Monoclinic CoCu7Al2 from first principles

This crystal was built from Cu4Al (R-3m; itself made from Cu by substitution) by replacing 12.5% of the Cu by Co in an ordered pattern.

Method
PBEsol: plane-wave DFT (VASP), gave the structure
PET-OMat-S: machine-learned potential, relaxed for itself

Computing times, on virtual CPUs of a shared Intel Xeon server
Method | k-points | One run
PBEsol (VASP) | 13×7×3 | 3.1 min on 8 CPUs
PET-OMat-S | n/a | under 1 s on 1 CPU
One run is the wall time to compute the 10-atom cell from scratch, at fixed geometry with those k-points, plus any analysis of its bands, orbitals and charges, which differs between methods.

The spins were started parallel, and another order may lie lower.

Properties
Method | Formation energy (eV/atom) | Spin moment per atom (μB) | Volume per atom (Å³) | Bulk modulus (GPa)
PBEsol | −0.002 | 0.08 | 11.91 | n/a
PET-OMat-S | −0.013 | n/a | 12.34 | 131

It has no band gap in PBEsol, and the states at the Fermi level are mainly Co d and Cu d. The force field EAM disagrees on the bulk modulus, giving 90 GPa.

Stability
At 0 K, PET-OMat-S finds no imaginary vibration in a supercell of 80 atoms. Its PBEsol energy of mixing from Cu4Al and Co4Al in the R-3m structure is +18 meV/atom.

Structure
{"space_group": "Pm (No. 6)", "abc_angstrom": [4.524, 2.599, 10.248], "angles": [90, 98.7, 90], "sites": [["Al", "1a", 0.9998, 0, 0.0062], ["Al", "1b", 0.5025, 0.5, 0.0029], ["Co", "1b", 0.8945, 0.5, 0.1956], ["Cu", "1a", 0.401, 0, 0.2054], ["Cu", "1a", 0.805, 0, 0.3975], ["Cu", "1b", 0.2971, 0.5, 0.4004], ["Cu", "1a", 0.2001, 0, 0.5989], ["Cu", "1b", 0.7007, 0.5, 0.5966], ["Cu", "1b", 0.0985, 0.5, 0.799], ["Cu", "1a", 0.6009, 0, 0.7974]]}